Trigonal Fe2CoPt3Ni2 from first principles

Fe2CoPt3Ni2 was derived from FeCo2Ni (R3m; itself made from Fe by substitution) by replacing 75% of the Co by Pt in an ordered pattern. Its cell repeats the parent's along one axis only, so it is a superlattice, whose gap and energy can be far from those of a well-mixed alloy.

VASP relaxed the cell in PBE, with PBE PAW potentials (Fe, Co, Ni, Pt), a 450 eV cutoff, Gaussian smearing of 0.1 eV. A copy was also relaxed with the machine-learned potential PET-OMat-S.

Computing times, on virtual CPUs of a shared server
Method | k-points | One run
PBE (VASP) | 9×9×9 | 3.6 min on 6 CPUs
PET-OMat-S | n/a | under 1 s on 1 CPU
One run is the wall time to compute the 8-atom cell from scratch, at fixed geometry with those k-points, plus any analysis of its bands, orbitals and charges, which differs between methods.

The density of states is a broadened average over interpolated bands, and can be 20% or more from the value at the Fermi level itself. The spins were started parallel, and another order may lie lower.

The crystal is trigonal (R3m). Its primitive cell in extended XYZ format, in Å:
8
Lattice="-1.336 2.314 0 1.336 2.314 0 1.336 0.7713 -17.1528" pbc="T T T"
Fe 0 3.085 -10.703
Fe 0 1.543 -1.922
Pt 0 3.085 -4.079
Pt 1.336 2.314 -12.924
Pt 1.336 2.314 -6.588
Co 1.336 3.857 -15.129
Ni 0 3.085 -17.073
Ni 1.336 3.857 -8.769

Property | PBE | PET-OMat-S
Formation energy (eV/atom) | −0.028 | −0.025
Spin moment per atom (μB) | 1.17 | n/a
Volume per atom (Å³) | 13.26 | 13.21
Bulk modulus (GPa) | n/a | 202
Density of states within 0.4 eV of E_F (states/eV per atom) | 1.10 | n/a

It has no band gap in PBE, and the states at the Fermi level are mainly Ni d, Fe d, Co d and Pt d.

At 0 K, PET-OMat-S finds no imaginary vibration at the zone centre.